Relaxed structures: YTaO4

Biaxial strain was applied to YTaO4 in the (100) plane. Positive strain is tensile. Indices refer to the conventional cell of the ordered crystal (P2/c). The atoms and the rest of the lattice relaxed, so that the only stress is the imposed one.

YTaO4 (P2/c), -3% biaxial strain in the (100) plane, relaxed in PBEsol (VASP):
{"group": "P2/c", "cell": {"a": 5.2, "b": 5.259, "c": 5.128, "beta": 96.04}, "sites": [["O", "4g", 0.2321, 0.0561, 0.5123], ["O", "4g", 0.2472, 0.4311, 0.9088], ["Ta", "2e", 0, 0.2049, 0.75], ["Y", "2f", 0.5, 0.2603, 0.25]]}

YTaO4 (P2/c), -1.5% biaxial strain in the (100) plane, relaxed in PBEsol (VASP):
{"group": "P2/c", "cell": {"a": 5.154, "b": 5.341, "c": 5.207, "beta": 96.46}, "sites": [["O", "4g", 0.2328, 0.0584, 0.5104], ["O", "4g", 0.2489, 0.4253, 0.904], ["Ta", "2e", 0, 0.1994, 0.75], ["Y", "2f", 0.5, 0.263, 0.25]]}

YTaO4 (P2/c), +1.5% biaxial strain in the (100) plane, relaxed in PBEsol (VASP):
{"group": "P2/c", "cell": {"a": 5.054, "b": 5.503, "c": 5.366, "beta": 96.89}, "sites": [["O", "4g", 0.233, 0.0646, 0.5047], ["O", "4g", 0.2517, 0.4135, 0.8985], ["Ta", "2e", 0, 0.1899, 0.75], ["Y", "2f", 0.5, 0.2693, 0.25]]}
